Relaxed structures: SrCaMgTeO6

In SrCaMgTeO6, every Mg atom was replaced by Zn or Cd. Each began in the structure of SrCaMgTeO6, and the atoms and the lattice relaxed within its symmetry.

SrCaMgTeO6 (Cm), relaxed in AM05 (VASP):
{"group": "Cm", "cell": {"a": 9.592, "b": 5.56, "c": 5.586, "beta": 125.24}, "sites": [["Ca", "2a", 0.2497, 0, 0.7333], ["Mg", "2a", 0.0001, 0, 0.999], ["O", "2a", 0.2405, 0.5, 0.8086], ["O", "2a", 0.2612, 0, 0.1721], ["O", "4b", 0.0428, 0.2488, 0.3118], ["O", "4b", 0.4559, 0.2359, 0.7033], ["Sr", "2a", 0.2509, 0.5, 0.2563], ["Te", "2a", 0.0001, 0.5, 0.5005]]}

SrCaMgTeO6 (Cm), relaxed in HSE06 (our DFT code):
{"group": "Cm", "cell": {"a": 9.575, "b": 5.548, "c": 5.57, "beta": 125.26}, "sites": [["Ca", "2a", 0.2495, 0, 0.7348], ["Mg", "2a", 0.4999, 0.5, 0.999], ["O", "2a", 0.239, 0.5, 0.8047], ["O", "2a", 0.2625, 0, 0.1777], ["O", "4b", 0.0406, 0.2513, 0.3101], ["O", "4b", 0.4585, 0.2351, 0.7038], ["Sr", "2a", 0.2509, 0.5, 0.2555], ["Te", "2a", 0.0001, 0.5, 0.5005]]}

SrCaMgTeO6 (Cm), relaxed in HSEsol+SOC (our DFT code):
{"group": "Cm", "cell": {"a": 9.493, "b": 5.5, "c": 5.529, "beta": 125.3}, "sites": [["Ca", "2a", 0.2496, 0, 0.7351], ["Mg", "2a", 0.0001, 0, 0.9992], ["O", "2a", 0.2397, 0.5, 0.8055], ["O", "2a", 0.2618, 0, 0.1765], ["O", "4b", 0.0408, 0.2506, 0.3099], ["O", "4b", 0.4582, 0.2356, 0.704], ["Sr", "2a", 0.2508, 0.5, 0.2553], ["Te", "2a", 0.0001, 0.5, 0.5005]]}

SrCaZnTeO6 (Cm), relaxed in PBEsol (our DFT code):
{"group": "Cm", "cell": {"a": 9.593, "b": 5.552, "c": 5.6, "beta": 125.25}, "sites": [["Ca", "2a", 0.25, 0, 0.7324], ["O", "2a", 0.2401, 0.5, 0.8144], ["O", "2a", 0.2618, 0, 0.1661], ["O", "4b", 0.0468, 0.2479, 0.3169], ["O", "4b", 0.4514, 0.2359, 0.6986], ["Sr", "2a", 0.2507, 0.5, 0.257], ["Te", "2a", 0.0002, 0.5, 0.5005], ["Zn", "2a", 0.0008, 0, 0.9988]]}

SrCaZnTeO6 (Cm), relaxed in HSE06 (our DFT code):
{"group": "Cm", "cell": {"a": 9.615, "b": 5.565, "c": 5.599, "beta": 125.18}, "sites": [["Ca", "2a", 0.2495, 0, 0.7326], ["O", "2a", 0.2371, 0.5, 0.8092], ["O", "2a", 0.2648, 0, 0.1728], ["O", "4b", 0.0448, 0.2513, 0.3167], ["O", "4b", 0.4539, 0.2339, 0.698], ["Sr", "2a", 0.251, 0.5, 0.2569], ["Te", "2a", 0.0001, 0.5, 0.5005], ["Zn", "2a", 0.0003, 0, 0.9985]]}

SrCaZnTeO6 (Cm), relaxed in HSEsol+SOC (our DFT code):
{"group": "Cm", "cell": {"a": 9.517, "b": 5.512, "c": 5.555, "beta": 125.28}, "sites": [["Ca", "2a", 0.2497, 0, 0.7335], ["O", "2a", 0.2386, 0.5, 0.8098], ["O", "2a", 0.2632, 0, 0.1717], ["O", "4b", 0.0443, 0.2505, 0.3156], ["O", "4b", 0.4542, 0.2346, 0.6991], ["Sr", "2a", 0.2508, 0.5, 0.2562], ["Te", "2a", 0.0001, 0.5, 0.5005], ["Zn", "2a", 0.0006, 0, 0.9989]]}

SrCaCdTeO6 (Cm), unstable to distortion according to a learned potential, relaxed in PBEsol (our DFT code):
{"group": "Cm", "cell": {"a": 9.819, "b": 5.702, "c": 5.745, "beta": 124.09}, "sites": [["Ca", "2a", 0.2521, 0.5, 0.2775], ["Cd", "2a", 0.4981, 0.5, 0.0006], ["O", "2a", 0.2227, 0.5, 0.8402], ["O", "2a", 0.2744, 0, 0.1778], ["O", "4b", 0.0643, 0.2706, 0.3287], ["O", "4b", 0.4392, 0.246, 0.6573], ["Sr", "2a", 0.246, 0, 0.7327], ["Te", "2a", 0.4998, 0, 0.4992]]}

SrCaCdTeO6 (Cm), unstable to distortion according to a learned potential, relaxed in AM05 (VASP):
{"group": "Cm", "cell": {"a": 9.858, "b": 5.727, "c": 5.76, "beta": 124.01}, "sites": [["Ca", "2a", 0.2521, 0.5, 0.2788], ["Cd", "2a", 0.4981, 0.5, 0.0007], ["O", "2a", 0.2215, 0.5, 0.8394], ["O", "2a", 0.2755, 0, 0.1789], ["O", "4b", 0.0645, 0.2716, 0.3292], ["O", "4b", 0.4391, 0.2455, 0.6563], ["Sr", "2a", 0.2457, 0, 0.7319], ["Te", "2a", 0.4998, 0, 0.4992]]}

SrCaCdTeO6 (Cm), unstable to distortion according to a learned potential, relaxed in HSE06 (our DFT code):
{"group": "Cm", "cell": {"a": 9.846, "b": 5.719, "c": 5.743, "beta": 124.14}, "sites": [["Ca", "2a", 0.2523, 0.5, 0.2777], ["Cd", "2a", 0.4987, 0.5, 0.0007], ["O", "2a", 0.2205, 0.5, 0.8349], ["O", "2a", 0.2768, 0, 0.1819], ["O", "4b", 0.0616, 0.2726, 0.3284], ["O", "4b", 0.4413, 0.2428, 0.658], ["Sr", "2a", 0.2459, 0, 0.7327], ["Te", "2a", 0.4999, 0, 0.4992]]}

SrCaCdTeO6 (Cm), unstable to distortion according to a learned potential, relaxed in HSEsol+SOC (our DFT code):
{"group": "Cm", "cell": {"a": 9.743, "b": 5.663, "c": 5.702, "beta": 124.23}, "sites": [["Ca", "2a", 0.2523, 0.5, 0.2768], ["Cd", "2a", 0.4984, 0.5, 0.0005], ["O", "2a", 0.222, 0.5, 0.8359], ["O", "2a", 0.2753, 0, 0.1812], ["O", "4b", 0.0616, 0.2719, 0.3277], ["O", "4b", 0.4415, 0.2437, 0.6587], ["Sr", "2a", 0.246, 0, 0.7336], ["Te", "2a", 0.4999, 0, 0.4993]]}

SrCaCdTeO6 (Cm), held on the lattice of SrCaMgTeO6, relaxed in r2SCAN (our DFT code):
{"group": "Cm", "cell": {"a": 9.578, "b": 5.549, "c": 5.578, "beta": 125.31}, "sites": [["Ca", "2a", 0.2502, 0, 0.7292], ["Cd", "2a", 0.0033, 0, 0.0006], ["O", "2a", 0.2311, 0.5, 0.8245], ["O", "2a", 0.2725, 0, 0.1548], ["O", "4b", 0.057, 0.2536, 0.338], ["O", "4b", 0.4393, 0.2287, 0.6765], ["Sr", "2a", 0.2503, 0.5, 0.2612], ["Te", "2a", 0.0001, 0.5, 0.5006]]}

SrCaCdTeO6 (Cm), held on the lattice of SrCaMgTeO6, relaxed in PBEsol (our DFT code):
{"group": "Cm", "cell": {"a": 9.569, "b": 5.545, "c": 5.576, "beta": 125.26}, "sites": [["Ca", "2a", 0.2503, 0, 0.7281], ["Cd", "2a", 0.0036, 0, 0.0004], ["O", "2a", 0.2319, 0.5, 0.8286], ["O", "2a", 0.2719, 0, 0.1508], ["O", "4b", 0.0592, 0.2521, 0.3395], ["O", "4b", 0.4366, 0.2296, 0.6749], ["Sr", "2a", 0.2503, 0.5, 0.2626], ["Te", "2a", 0.0002, 0.5, 0.5006]]}

SrCaCdTeO6 (Cm), held on the lattice of SrCaMgTeO6, relaxed in HSE06 (our DFT code):
{"group": "Cm", "cell": {"a": 9.575, "b": 5.548, "c": 5.57, "beta": 125.26}, "sites": [["Ca", "2a", 0.25, 0, 0.7284], ["Cd", "2a", 0.003, 0, 0.0004], ["O", "2a", 0.2298, 0.5, 0.8246], ["O", "2a", 0.2736, 0, 0.1556], ["O", "4b", 0.0574, 0.2548, 0.3388], ["O", "4b", 0.4391, 0.2283, 0.6753], ["Sr", "2a", 0.2506, 0.5, 0.2623], ["Te", "2a", 0.0001, 0.5, 0.5005]]}

SrCaCdTeO6 (Cm), held on the lattice of SrCaMgTeO6, relaxed in HSEsol+SOC (our DFT code):
{"group": "Cm", "cell": {"a": 9.493, "b": 5.5, "c": 5.529, "beta": 125.29}, "sites": [["Ca", "2a", 0.2501, 0, 0.7288], ["Cd", "2a", 0.0033, 0, 0.0006], ["O", "2a", 0.2307, 0.5, 0.8253], ["O", "2a", 0.2728, 0, 0.1547], ["O", "4b", 0.0575, 0.254, 0.3384], ["O", "4b", 0.4388, 0.2288, 0.6757], ["Sr", "2a", 0.2503, 0.5, 0.2619], ["Te", "2a", 0.0001, 0.5, 0.5005]]}
